Relaxed structures: Mg3ZnS4

In Mg3ZnS4, one S atom in 16 was replaced by Cl or Se. All runs used one cell of 32 atoms, in which the atoms and the lattice relaxed.

Mg3ZnS4 (P-43m), relaxed in PBEsol+D3(BJ) (our DFT code):
{"group": "P-43m", "cell": {"a": 5.525}, "sites": [["Mg", "3c", 0, 0.5, 0.5], ["S", "4e", 0.2428, 0.2428, 0.2428], ["Zn", "1a", 0, 0, 0]]}

Mg3ZnS4 (P-43m), relaxed in r2SCAN+rVV10 (our DFT code):
{"group": "P-43m", "cell": {"a": 5.578}, "sites": [["Mg", "3c", 0, 0.5, 0.5], ["S", "4e", 0.2436, 0.2436, 0.2436], ["Zn", "1a", 0, 0, 0]]}

Mg3ZnS4 (P-43m), relaxed in LDA (CP2K):
{"group": "P-43m", "cell": {"a": 5.556}, "sites": [["Mg", "3c", 0, 0.5, 0.5], ["S", "4e", 0.2415, 0.2415, 0.2415], ["Zn", "1a", 0, 0, 0]]}

Cl substituting for S in Mg3ZnS4 (P-43m), 1 in 16, relaxed in r2SCAN (our DFT code):
{"group": "R3m", "cell": {"a": 15.894, "c": 9.795}, "sites": [["Cl", "3a", 0, 0, 0.2671], ["Mg", "9b", 0.0844, 0.1688, 0.666], ["Mg", "9b", 0.1763, 0.0882, 0.3414], ["Mg", "18c", 0.0826, 0.4152, 0.6667], ["S", "9b", 0.0833, 0.1666, 0.9168], ["S", "9b", 0.167, 0.334, 0.5759], ["S", "9b", 0.1701, 0.0851, 0.5881], ["S", "18c", 0.0047, 0.2517, 0.2512], ["Zn", "3a", 0, 0, 0.9584], ["Zn", "9b", 0.1668, 0.3336, 0.3342]]}

Cl substituting for S in Mg3ZnS4 (P-43m), 1 in 16, relaxed in PBEsol (VASP):
{"group": "R3m", "cell": {"a": 15.843, "c": 9.761}, "sites": [["Cl", "3a", 0, 0, 0.2603], ["Mg", "9b", 0.0843, 0.1687, 0.6665], ["Mg", "9b", 0.1757, 0.0879, 0.3413], ["Mg", "18c", 0.0825, 0.4149, 0.6671], ["S", "9b", 0.0829, 0.1658, 0.9181], ["S", "9b", 0.1669, 0.3339, 0.5752], ["S", "9b", 0.1706, 0.0853, 0.5888], ["S", "18c", 0.0053, 0.252, 0.2516], ["Zn", "3a", 0, 0, 0.9554], ["Zn", "9b", 0.1668, 0.3337, 0.3342]]}

Cl substituting for S in Mg3ZnS4 (P-43m), 1 in 16, relaxed in PBEsol+D3(BJ) (our DFT code):
{"group": "R3m", "cell": {"a": 15.686, "c": 9.657}, "sites": [["Cl", "3a", 0, 0, 0.2545], ["Mg", "9b", 0.0843, 0.1687, 0.6674], ["Mg", "9b", 0.1748, 0.0874, 0.3403], ["Mg", "18c", 0.0823, 0.4148, 0.667], ["S", "9b", 0.0828, 0.1656, 0.9191], ["S", "9b", 0.1669, 0.3339, 0.5751], ["S", "9b", 0.1701, 0.0851, 0.5884], ["S", "18c", 0.0055, 0.252, 0.2515], ["Zn", "3a", 0, 0, 0.9618], ["Zn", "9b", 0.167, 0.3341, 0.3338]]}

Cl substituting for S in Mg3ZnS4 (P-43m), 1 in 16, relaxed in r2SCAN+rVV10 (our DFT code):
{"group": "R3m", "cell": {"a": 15.838, "c": 9.764}, "sites": [["Cl", "3a", 0, 0, 0.2642], ["Mg", "9b", 0.0844, 0.1688, 0.6663], ["Mg", "9b", 0.1759, 0.0879, 0.341], ["Mg", "18c", 0.0826, 0.4152, 0.6668], ["S", "9b", 0.0831, 0.1662, 0.9172], ["S", "9b", 0.167, 0.334, 0.5758], ["S", "9b", 0.1701, 0.085, 0.588], ["S", "18c", 0.0048, 0.2517, 0.2511], ["Zn", "3a", 0, 0, 0.961], ["Zn", "9b", 0.1669, 0.3338, 0.3342]]}

Cl substituting for S in Mg3ZnS4 (P-43m), 1 in 16, relaxed in LDA (CP2K):
{"group": "R3m", "cell": {"a": 15.795, "c": 9.732}, "sites": [["Cl", "3a", 0, 0, 0.2483], ["Mg", "9b", 0.0846, 0.1692, 0.6659], ["Mg", "9b", 0.1744, 0.0872, 0.3412], ["Mg", "18c", 0.0825, 0.4147, 0.6676], ["S", "9b", 0.0822, 0.1643, 0.9186], ["S", "9b", 0.167, 0.3341, 0.5734], ["S", "9b", 0.1713, 0.0857, 0.5892], ["S", "18c", 0.0063, 0.2524, 0.2524], ["Zn", "3a", 0, 0, 0.9644], ["Zn", "9b", 0.1668, 0.3337, 0.3341]]}

Se substituting for S in Mg3ZnS4 (P-43m), 1 in 16, relaxed in r2SCAN (our DFT code):
{"group": "R3m", "cell": {"a": 15.869, "c": 9.725}, "sites": [["Mg", "9b", 0.0835, 0.167, 0.6654], ["Mg", "9b", 0.1727, 0.0864, 0.3368], ["Mg", "18c", 0.0841, 0.4168, 0.6668], ["S", "9b", 0.0001, 0.5, 0.2436], ["S", "9b", 0.0817, 0.1634, 0.9166], ["S", "9b", 0.1717, 0.0859, 0.5874], ["S", "18c", 0.0044, 0.2535, 0.252], ["Se", "3a", 0, 0, 0.2439], ["Zn", "3a", 0, 0, 0.9912], ["Zn", "9b", 0.0005, 0.5003, 0.001]]}

Se substituting for S in Mg3ZnS4 (P-43m), 1 in 16, relaxed in PBEsol (VASP):
{"group": "R3m", "cell": {"a": 15.817, "c": 9.695}, "sites": [["Mg", "9b", 0.0835, 0.167, 0.6653], ["Mg", "9b", 0.1729, 0.0865, 0.3369], ["Mg", "18c", 0.0842, 0.4168, 0.6668], ["S", "9b", 0.0001, 0.5, 0.2428], ["S", "9b", 0.0815, 0.1629, 0.9168], ["S", "9b", 0.1723, 0.0861, 0.5879], ["S", "18c", 0.0049, 0.2538, 0.2522], ["Se", "3a", 0, 0, 0.2432], ["Zn", "3a", 0, 0, 0.9908], ["Zn", "9b", 0.0006, 0.5003, 0.0011]]}

Se substituting for S in Mg3ZnS4 (P-43m), 1 in 16, relaxed in PBEsol+D3(BJ) (our DFT code):
{"group": "R3m", "cell": {"a": 15.669, "c": 9.605}, "sites": [["Mg", "9b", 0.0835, 0.167, 0.6653], ["Mg", "9b", 0.173, 0.0865, 0.3369], ["Mg", "18c", 0.0842, 0.4168, 0.6668], ["S", "9b", 0.0001, 0.5, 0.2427], ["S", "9b", 0.0815, 0.1629, 0.9168], ["S", "9b", 0.1723, 0.0862, 0.588], ["S", "18c", 0.005, 0.2539, 0.2522], ["Se", "3a", 0, 0, 0.2432], ["Zn", "3a", 0, 0, 0.9907], ["Zn", "9b", 0.0006, 0.5003, 0.001]]}

Se substituting for S in Mg3ZnS4 (P-43m), 1 in 16, relaxed in r2SCAN+rVV10 (our DFT code):
{"group": "R3m", "cell": {"a": 15.822, "c": 9.696}, "sites": [["Mg", "9b", 0.0835, 0.167, 0.6654], ["Mg", "9b", 0.1727, 0.0864, 0.3368], ["Mg", "18c", 0.0841, 0.4168, 0.6668], ["S", "9b", 0.0001, 0.5, 0.2435], ["S", "9b", 0.0817, 0.1634, 0.9167], ["S", "9b", 0.1718, 0.0859, 0.5875], ["S", "18c", 0.0044, 0.2535, 0.252], ["Se", "3a", 0, 0, 0.2438], ["Zn", "3a", 0, 0, 0.9911], ["Zn", "9b", 0.0005, 0.5003, 0.001]]}

Se substituting for S in Mg3ZnS4 (P-43m), 1 in 16, relaxed in HSE06 (our DFT code):
{"group": "R3m", "cell": {"a": 15.897, "c": 9.742}, "sites": [["Mg", "9b", 0.0835, 0.167, 0.6655], ["Mg", "9b", 0.1728, 0.0864, 0.3368], ["Mg", "18c", 0.0841, 0.4168, 0.6667], ["S", "9b", 0.0001, 0.5, 0.2444], ["S", "9b", 0.082, 0.1639, 0.9164], ["S", "9b", 0.1712, 0.0856, 0.5872], ["S", "18c", 0.0038, 0.2532, 0.2517], ["Se", "3a", 0, 0, 0.2446], ["Zn", "3a", 0, 0, 0.9913], ["Zn", "9b", 0.0005, 0.5003, 0.001]]}

Se substituting for S in Mg3ZnS4 (P-43m), 1 in 16, relaxed in LDA (CP2K):
{"group": "R3m", "cell": {"a": 15.757, "c": 9.661}, "sites": [["Mg", "9b", 0.0835, 0.1669, 0.666], ["Mg", "9b", 0.1722, 0.0861, 0.3364], ["Mg", "18c", 0.0837, 0.4166, 0.6667], ["S", "9b", 0, 0.5, 0.2418], ["S", "9b", 0.0811, 0.1622, 0.9175], ["S", "9b", 0.1731, 0.0865, 0.5881], ["S", "18c", 0.006, 0.2541, 0.2525], ["Se", "3a", 0, 0, 0.2416], ["Zn", "3a", 0, 0, 0.9898], ["Zn", "9b", 0.0004, 0.5002, 0.0013]]}
